Tetragonal BaNiAuP from first principles

The starting structure is a calculated one from the Alexandria database (agm005215990).

How was it computed?
Structure relaxed by r2SCAN in our DFT code. Also run on that structure: the hybrid HSE06 (our DFT code). Relaxed separately: PBEsol (our DFT code) and the machine-learned potential PET-OMat-S.

Computing times, on virtual CPUs of a shared AMD EPYC server
Method | k-points | One run
r2SCAN (our DFT code) | 10×10×3 | 83 s on 1 CPU
r2SCAN (VASP) | 10×10×3 | not given
PBEsol (our DFT code) | 10×10×3 | 49 s on 1 CPU
r2SCAN (our DFT code, second run) | 10×10×3 | 44 s on 1 CPU
MVS (VASP) | 10×10×3 | not given
HISS (our DFT code) | 10×10×3 | 2 min on 8 CPUs
HSE06 (our DFT code) | 10×10×3 | 68 s on 8 CPUs
PET-OMat-S | n/a | under 1 s on 1 CPU
PBEsol+DMFT (w2dynamics) | 10×10×4 | not given
One run is the wall time to compute the 8-atom cell from scratch, at fixed geometry with those k-points, plus any analysis of its bands, orbitals and charges, which differs between methods. DMFT's k-points and times are for primitive cells, which can have fewer atoms, and one run covers its bands and all the iterations of its loop.

The properties listed below are for a state with no moment on Ni. The formation energy's elemental references include orthorhombic P. HSE06 tends to make a metal's bands too wide and its moments too large, so a GGA is often nearer to measurement. The density of states is a broadened average over interpolated bands, and can be 20% or more from the value at the Fermi level itself.

Where are the atoms?
Tetragonal, P4/nmm (No. 129, origin choice 1), with a = 3.914 Å, c = 11.326 Å
P 2c (0, 1/2, 0.0988)
Ni 2a (0, 0, 0)
Ba 2c (1/2, 0, 0.2515)
Au 2b (0, 0, 1/2)

What is known of its stability?
At 0 K, PBEsol finds no imaginary vibration at the zone centre.

What does the calculation predict?
Formation energy (eV/atom): r2SCAN gives −0.795, PBEsol gives −0.749, PET-OMat-S gives −0.710
Volume per atom (Å³): r2SCAN gives 21.68, PBEsol gives 20.89, PET-OMat-S gives 22.19
Bulk modulus (GPa): PBEsol gives 74, PET-OMat-S gives 63
Density of states at E_F (states/eV per atom): r2SCAN gives 0.64, HSE06 gives 0.52, PBEsol gives 0.63
Shear modulus (GPa): PBEsol gives 30, PET-OMat-S gives 25
Debye temperature from elasticity (K): PBEsol gives 229, PET-OMat-S gives 210
Highest phonon at Γ (cm⁻¹): PBEsol gives 329, PET-OMat-S gives 314

It has no band gap in r2SCAN. It has none in HISS or HSE06 either. Dynamical mean-field theory (PBEsol+DMFT in w2dynamics; U = 8.5 eV and J = 0.93 eV on Ni d; a static U of 2 eV on P p) describes the paramagnet at 600 K. Such results depend on U and J, and some true Mott insulators stay metals. The paramagnet is a Fermi liquid. It has a mass enhancement of 1.2 and no large unscreened d moment.